Crystal record: W4MoCP4 (P3m1)

W4MoCP4 was modelled from W4MoCN4 (P3m1; itself made from WN by substitution) by replacing N by P.

How was it computed?
r2SCAN: meta-GGA DFT (VASP), gave the structure
PBEsol: plane-wave DFT (GPAW), relaxed for itself
PET-MAD-S 1.6: machine-learned potential, relaxed for itself

Computing times, on virtual CPUs of a shared server
Method | k-points | One run
r2SCAN (VASP) | 12×12×2 | not given
PBEsol (GPAW) | 12×12×2 | 2 min on 8 CPUs
PET-MAD-S 1.6 | n/a | under 1 s on 1 CPU
One run is the wall time to compute the 10-atom cell from scratch, at fixed geometry with those k-points, plus any analysis of its bands, orbitals and charges, which differs between methods.

The density of states is a broadened average over interpolated bands, and can be 20% or more from the value at the Fermi level itself. The formation energy's elemental references include diamond-cubic C and orthorhombic P.

Where are the atoms?
The crystal is trigonal (P3m1). Its primitive cell in extended XYZ format, in Å:
10
Lattice="3.1602 0 0 -1.5801 2.7368 0 0 0 15.7344" pbc="T T T"
C 0 0 9.424
P 0 0 15.675
P 0 0 3.207
P 0 0 6.472
P 0 0 12.408
Mo 0 1.825 10.827
W 0 1.825 1.574
W 0 1.825 4.815
W 0 1.825 8.071
W 0 1.825 14.065

What does the calculation predict?
Method | Formation energy (eV/atom) | Volume per atom (Å³) | Bulk modulus (GPa) | Density of states at E_F (states/eV per atom)
r2SCAN | −0.329 | 13.61 | n/a | 0.31
PBEsol | −0.399 | 13.41 | n/a | 0.33
PET-MAD-S 1.6 | −0.315 | 13.64 | 257 | n/a

It has no band gap in r2SCAN, and the states at the Fermi level are mainly W d.

What is known of its stability?
At 0 K, PET-MAD-S 1.6 finds no imaginary vibration in a supercell of 40 atoms.